Relaxed structures: In4Ga3AlN8

One point defect at a time was put into In4Ga3AlN8: Ga vacancy (site 3 of 3); Cu interstitial. The perfect cell has 32 atoms. Its lattice was held, and the atoms relaxed.

In4Ga3AlN8 (Cm), relaxed in PBEsol:
{"group": "Cm", "cell": {"a": 12.336, "b": 3.336, "c": 11.625, "beta": 118.0}, "sites": [["Al", "2a", 0.2544, 0, 0.4623], ["Ga", "2a", 0.0048, 0.5, 0.4267], ["Ga", "2a", 0.4895, 0.5, 0.6584], ["Ga", "2a", 0.4958, 0, 0.9084], ["In", "2a", 0.0044, 0, 0.1707], ["In", "2a", 0.241, 0, 0.9514], ["In", "2a", 0.2468, 0.5, 0.7003], ["In", "2a", 0.2555, 0.5, 0.2188], ["N", "2a", 0.0429, 0, 0.848], ["N", "2a", 0.0488, 0.5, 0.6126], ["N", "2a", 0.0608, 0.5, 0.098], ["N", "2a", 0.0734, 0, 0.3842], ["N", "2a", 0.3083, 0.5, 0.5554], ["N", "2a", 0.3115, 0.5, 0.075], ["N", "2a", 0.319, 0, 0.8237], ["N", "2a", 0.3231, 0, 0.3461]]}

A neutral Ga vacancy (site 3 of 3) in In4Ga3AlN8 (Cm), 32-atom cell, spin-polarized, relaxed in PBEsol:
31
Lattice="-6.1678 1.668 -0.0165 0 6.6719 0 -0.6829 -1.668 -10.2664" pbc="T T T"
N -3.452 1.643 -9.502
N -3.467 5.019 -9.5
N -6.645 1.664 -9.278
N -6.705 5.004 -8.946
In -1.609 1.628 -8.525
In -1.61 5.041 -8.522
In -4.917 1.663 -8.024
In -4.882 5.012 -7.967
N -4.718 3.316 -6.714
N -4.729 6.695 -6.694
N -1.857 1.652 -6.321
N -1.873 5.025 -6.319
Ga -2.935 0.013 -5.875
Ga -2.905 3.329 -5.929
Al -6.224 3.336 -5.549
Al -6.236 6.678 -5.536
N -6.079 1.675 -4.595
N -6.067 5.002 -4.597
N -3.374 3.333 -4.051
N -3.416 6.681 -3.98
Ga -4.391 1.69 -3.574
Ga -4.372 4.987 -3.57
In -1.43 0.018 -3.068
In -1.431 3.324 -3.074
N -1.445 5.007 -1.867
N -1.323 1.672 -1.784
N -4.744 1.894 -1.698
N -4.712 4.763 -1.684
Ga -5.785 3.329 -0.949
In -3.027 1.654 -0.525
In -2.996 5.006 -0.469

A neutral Cu interstitial in In4Ga3AlN8 (Cm), 32-atom cell, relaxed in PBEsol:
33
Lattice="-6.1678 1.668 -0.0165 0 6.6719 0 -0.6829 -1.668 -10.2664" pbc="T T T"
N -3.422 1.62 -9.572
N -3.447 4.943 -9.578
N -6.621 1.677 -9.431
N -6.594 4.962 -9.36
In -1.542 5.015 -8.754
In -1.56 1.63 -8.636
In -4.944 1.536 -8.164
In -4.886 4.92 -8.072
N -4.957 3.19 -6.813
N -4.641 6.608 -6.788
Cu -1.5 3.486 -6.637
N -1.525 5.33 -6.54
N -1.914 1.624 -6.314
Ga -2.899 -0.12 -5.955
Ga -3.458 2.828 -5.754
Al -6.064 6.747 -5.566
Al -6.305 3.258 -5.511
N -6.088 4.993 -4.672
N -6.029 1.653 -4.538
N -3.434 6.59 -4.05
N -3.499 3.253 -3.927
Ga -4.436 4.958 -3.565
Ga -4.42 1.554 -3.443
In -1.478 3.304 -3.164
In -1.489 -0.068 -3.114
N -1.278 1.63 -1.902
N -1.268 4.938 -1.864
N -4.812 4.96 -1.659
N -4.819 1.601 -1.576
Ga -5.719 3.305 -1.076
Ga -5.715 6.6 -1.019
In -2.925 1.619 -0.567
In -2.948 4.945 -0.579
